Relaxed structures: CuIn5O8

A uniaxial stress strained CuIn5O8 along [001]. Positive strain is tensile. The atoms and the rest of the lattice relaxed, so that the only stress is the imposed one.

CuIn5O8 (F-43m), +0.5% uniaxial strain along [001], relaxed in r2SCAN (VASP):
{"group": "I-4m2", "cell": {"a": 6.413, "c": 9.131}, "sites": [["Cu", "2b", 0, 0, 0.5], ["In", "2c", 0, 0.5, 0.25], ["In", "8i", 0, 0.255, 0.8726], ["O", "8i", 0, 0.232, 0.115], ["O", "8i", 0, 0.2662, 0.6344]]}

CuIn5O8 (F-43m), +0.5% uniaxial strain along [001], relaxed in PBE (GPAW):
{"group": "I-4m2", "cell": {"a": 6.476, "c": 9.222}, "sites": [["Cu", "2b", 0, 0, 0.5], ["In", "2c", 0, 0.5, 0.25], ["In", "8i", 0, 0.2551, 0.8725], ["O", "8i", 0, 0.2319, 0.115], ["O", "8i", 0, 0.2664, 0.6344]]}

CuIn5O8 (F-43m), +1% uniaxial strain along [001], relaxed in r2SCAN (VASP):
{"group": "I-4m2", "cell": {"a": 6.401, "c": 9.177}, "sites": [["Cu", "2b", 0, 0, 0.5], ["In", "2c", 0, 0.5, 0.25], ["In", "8i", 0, 0.255, 0.8726], ["O", "8i", 0, 0.2326, 0.1144], ["O", "8i", 0, 0.2654, 0.6352]]}

CuIn5O8 (F-43m), +1% uniaxial strain along [001], relaxed in PBE (GPAW):
{"group": "I-4m2", "cell": {"a": 6.464, "c": 9.268}, "sites": [["Cu", "2b", 0, 0, 0.5], ["In", "2c", 0, 0.5, 0.25], ["In", "8i", 0, 0.2552, 0.8725], ["O", "8i", 0, 0.2324, 0.1145], ["O", "8i", 0, 0.2657, 0.6351]]}

CuIn5O8 (F-43m), +1.5% uniaxial strain along [001], relaxed in r2SCAN (VASP):
{"group": "I-4m2", "cell": {"a": 6.388, "c": 9.222}, "sites": [["Cu", "2b", 0, 0, 0.5], ["In", "2c", 0, 0.5, 0.25], ["In", "8i", 0, 0.2551, 0.8727], ["O", "8i", 0, 0.2332, 0.1138], ["O", "8i", 0, 0.2647, 0.636]]}

CuIn5O8 (F-43m), +1.5% uniaxial strain along [001], relaxed in PBE (GPAW):
{"group": "I-4m2", "cell": {"a": 6.452, "c": 9.314}, "sites": [["Cu", "2b", 0, 0, 0.5], ["In", "2c", 0, 0.5, 0.25], ["In", "8i", 0, 0.2552, 0.8725], ["O", "8i", 0, 0.233, 0.1139], ["O", "8i", 0, 0.2651, 0.6359]]}

CuIn5O8 (F-43m), +1.5% uniaxial strain along [001], other dimensions held, relaxed in r2SCAN (VASP):
{"group": "I-4m2", "cell": {"a": 6.425, "c": 9.222}, "sites": [["Cu", "2b", 0, 0, 0.5], ["In", "2c", 0, 0.5, 0.25], ["In", "8i", 0, 0.2551, 0.8726], ["O", "8i", 0, 0.2325, 0.1143], ["O", "8i", 0, 0.2661, 0.6356]]}

CuIn5O8 (F-43m), +1.5% uniaxial strain along [001], other dimensions held, relaxed in PBE (GPAW):
{"group": "I-4m2", "cell": {"a": 6.488, "c": 9.314}, "sites": [["Cu", "2b", 0, 0, 0.5], ["In", "2c", 0, 0.5, 0.25], ["In", "8i", 0, 0.2552, 0.8724], ["O", "8i", 0, 0.2323, 0.1144], ["O", "8i", 0, 0.2664, 0.6355]]}
